Relaxed structures: InAlSb2

Biaxial strain was applied to InAlSb2 in the (0001) plane. Positive strain is tensile. The atoms and the rest of the lattice relaxed, so that the only stress is the imposed one.

InAlSb2 (P3m1), relaxed in PBE (VASP):
{"group": "P3m1", "cell": {"a": 4.531, "c": 7.467}, "sites": [["Al", "1a", 0, 0, 0.4992], ["In", "1c", "2/3", "1/3", 0.0027], ["Sb", "1a", 0, 0, 0.8612], ["Sb", "1c", "2/3", "1/3", 0.3871]]}

InAlSb2 (P3m1), -1.2% biaxial strain in the (0001) plane, relaxed in PBE (VASP):
{"group": "P3m1", "cell": {"a": 4.477, "c": 7.509}, "sites": [["Al", "1a", 0, 0, 0.5002], ["In", "1c", "2/3", "1/3", 0.0044], ["Sb", "1a", 0, 0, 0.8596], ["Sb", "1c", "2/3", "1/3", 0.3859]]}

InAlSb2 (P3m1), +1.2% biaxial strain in the (0001) plane, relaxed in PBE (VASP):
{"group": "P3m1", "cell": {"a": 4.586, "c": 7.427}, "sites": [["Al", "1a", 0, 0, 0.4983], ["In", "1c", "2/3", "1/3", 0.001], ["Sb", "1a", 0, 0, 0.8627], ["Sb", "1c", "2/3", "1/3", 0.3882]]}

InAlSb2 (P3m1), +2.4% biaxial strain in the (0001) plane, relaxed in PBE (VASP):
{"group": "P3m1", "cell": {"a": 4.64, "c": 7.389}, "sites": [["Al", "1a", 0, 0, 0.4974], ["In", "1c", "2/3", "1/3", 0.9994], ["Sb", "1a", 0, 0, 0.8641], ["Sb", "1c", "2/3", "1/3", 0.3893]]}

InAlSb2 (P3m1), +2.4% biaxial strain in the (0001) plane, other dimensions held, relaxed in PBE (VASP):
{"group": "P3m1", "cell": {"a": 4.64, "c": 7.467}, "sites": [["Al", "1a", 0, 0, 0.4983], ["In", "1c", "2/3", "1/3", 0.0003], ["Sb", "1a", 0, 0, 0.8632], ["Sb", "1c", "2/3", "1/3", 0.3884]]}
